Monoclinic CaZrGe2O7 from first principles

This crystal was built from CaZrSi2O7 (C2) by replacing Si by Ge.

How was it computed?
We optimised the atoms and lattice with plane-wave r2SCAN in our DFT code, keeping the symmetry. We then ran the hybrid HSE06 (our DFT code) on the result. For comparison we relaxed it with PBEsol (our DFT code) and the machine-learned potential MACE-MPA-0.

Computing times, on virtual CPUs of a shared AMD EPYC server
Method | k-points | One run
r2SCAN (our DFT code) | 5×5×6 | 2 min on 1 CPU
PBEsol (our DFT code) | 5×5×6 | 58 s on 1 CPU
r2SCAN+D3(BJ)-ATM (our DFT code) | 5×5×6 | 54 s on 1 CPU
HSE06 (our DFT code) | 3×3×3 | 54 s on 1 CPU
DSH (VASP) | 3×3×3 | not given
HSE06+BSE (VASP) | 4×4×5 | not given
MACE-MPA-0 | n/a | under 1 s on 1 CPU
One run is the wall time to compute the 11-atom cell from scratch, at fixed geometry with those k-points, plus any analysis of its bands, orbitals and charges, which differs between methods. One run of DSH (VASP) leaves out the run for its permittivity. The time of a method with +BSE in its name includes its semilocal bands and screening, but not the run whose gap it borrows.

What does the calculation predict?
Property | r2SCAN | HSE06 | PBEsol | MACE-MPA-0
Band gap (eV) | 4.86 | 6.00 | 4.07 | n/a
Formation energy (eV/atom) | −2.679 | n/a | −2.521 | −2.610
Volume per atom (Å³) | 13.43 | n/a | 13.38 | 13.92
Mean static permittivity | 15.1 | n/a | 16.6 | n/a
Harmonic-mean electron mass (m_e) | 0.505 | n/a | 0.496 | n/a
Mean electronic permittivity | 3.42 | n/a | 3.71 | n/a

In r2SCAN the gap is direct; the valence edge is mainly O p. The hybrid DSH in the program VASP disagrees on the band gap, giving 7.75 eV. Excitons were added by the Bethe-Salpeter equation (HSE06+BSE, in VASP), on PBEsol bands moved rigidly to the gap of HSE06. The equation's k-mesh and limited bands can put its refractive index 5% off, or 10% near the absorption edge. HSE06's gap is often 1 to 3 eV too narrow in a wide-gap crystal, and about 1 eV in a thin film, which puts the excitons too low by as much, and an index up to 15% too high. In HSE06+BSE, the mean refractive index at 589 nm is 1.96.

What is known of its stability?
At 0 K, r2SCAN finds no imaginary vibration at the zone centre, though PBEsol finds it unstable against strain.

Where are the atoms?
The crystal is monoclinic, C2 (No. 5), with a = 7.002 Å, b = 8.817 Å, c = 4.885 Å, β = 101.5°. Its sites are O 2b (0, 0.218, 1/2), 4c (0.111, 0.796, 0.269), 4c (0.190, 0.456, 0.229), 4c (0.269, 0.139, 0.205); Ge 4c (0.220, 0.287, 0.420); Ca 2a (0, 0.004, 0); Zr 2a (0, 0.610, 0). Ca has 4 O at 2.28 to 2.30 Å; Zr has 6 O at 2.07 to 2.15 Å; Ge has 4 O at 1.73 to 1.77 Å.